Relaxed structures: AgBiI4

In AgBiI4, a fraction x of the Ag atoms was replaced by Li. Every composition used one cell of 12 atoms with 2 of these sites, and the atoms and the lattice relaxed.

LiAgBi2I8 (C2/m), relaxed in PBE (VASP):
{"group": "C2/m", "cell": {"a": 15.31, "b": 8.949, "c": 8.728, "beta": 123.28}, "sites": [["Ag", "2c", 0, 0, 0.5], ["Bi", "4e", 0.25, 0.25, 0], ["I", "4i", 0.2373, 0.5, 0.2394], ["I", "4i", 0.2477, 0, 0.2506], ["I", "8j", 0.0089, 0.2309, 0.7592], ["Li", "2a", 0, 0, 0]]}
